Computed properties of BaFeAsO6 (P312)

This crystal was derived from BaRuBiO6 (P312) by replacing Bi by As, then replacing Ru by Fe.

Method
Our DFT code relaxed the cell in r2SCAN, with our DFT code's soft PAW datasets, plane waves to 500 eV, Gaussian smearing of 0.1 eV. That geometry also served for G0W0@r2SCAN (VASP). A copy was also relaxed with PBEsol (our DFT code).

Computing times, on virtual CPUs of a shared AMD EPYC server
Method | k-points | One run
r2SCAN (our DFT code) | 8×8×6 | 1.8 min on 1 CPU
PBEsol (our DFT code) | 8×8×6 | 64 s on 1 CPU
r2SCAN+rVV10 (our DFT code) | 8×8×6 | 79 s on 4 CPUs
HSE06 (our DFT code) | 3×3×3 | 59 s on 1 CPU
G0W0@r2SCAN (VASP) | 4×4×3 | not given
evGW0@r2SCAN (VASP) | 3×3×3 | not given
PBEsol+DMFT (w2dynamics) | 8×8×6 | not given
One run is the wall time to compute the 9-atom cell from scratch, at fixed geometry with those k-points, plus any analysis of its bands, orbitals and charges, which differs between methods. Semilocal runs correct the energies, forces and stresses of HSE06 (our DFT code) for a coarse k-mesh, and a single run's time leaves them out. DMFT's k-points and times are for primitive cells, which can have fewer atoms, and one run covers its bands and all the iterations of its loop.

The G0W0@r2SCAN gap is rough, as its basis and k-mesh aren't fully converged. Bulk BaFeAsO6 was computed with parallel spins. At its relaxed geometry under PBEsol, the lower of two antiparallel starts ends about 20 meV per magnetic atom lower, so the moment, gap and stability given are not the ground state's.

Structure
The crystal is trigonal (P312). Its primitive cell in extended XYZ format, in Å:
9
Lattice="4.908 0 0 -2.454 4.2505 0 0 0 5.8113" pbc="T T T"
O -0.549 4.24 3.945
O -0.944 1.655 3.945
O 1.492 2.606 3.945
O -1.492 2.606 1.867
O 0.549 4.24 1.867
O 0.944 1.655 1.867
Fe 2.454 1.417 2.906
Ba 0 0 0
As 0 2.834 2.906

Stability
At 0 K, r2SCAN finds no imaginary vibration at the zone centre.

Properties
Method | Band gap (eV) | Formation energy (eV/atom) | Spin moment per atom (μB) | Volume per atom (Å³)
r2SCAN | 1.21 | −1.843 | 0.33 | 13.47
G0W0@r2SCAN | 2.36 | n/a | n/a | n/a
PBEsol | 0.31 | −1.758 | 0.33 | 13.34

In r2SCAN the valence edge is mainly O p; the conduction edge is mainly Fe d. The self-consistent evGW0@r2SCAN in the program VASP gives a band gap of 2.91 eV. The machine-learned potential MACE-MPA-0 disagrees on the volume per atom, giving 14.51 Å³. Dynamical mean-field theory (PBEsol+DMFT in w2dynamics; U = 7.2 eV and J = 0.82 eV on Fe d; a static U of 2 eV on As p and 8 eV on O p) describes the paramagnet at 600 K. Such results depend on U and J, and a gap is typically 0.6 eV off. The paramagnet is an insulator, whose states are 21% Fe d just below the gap and 78% just above. It has a gap of about 1.9 eV and unscreened d moments of up to 2.9 μB.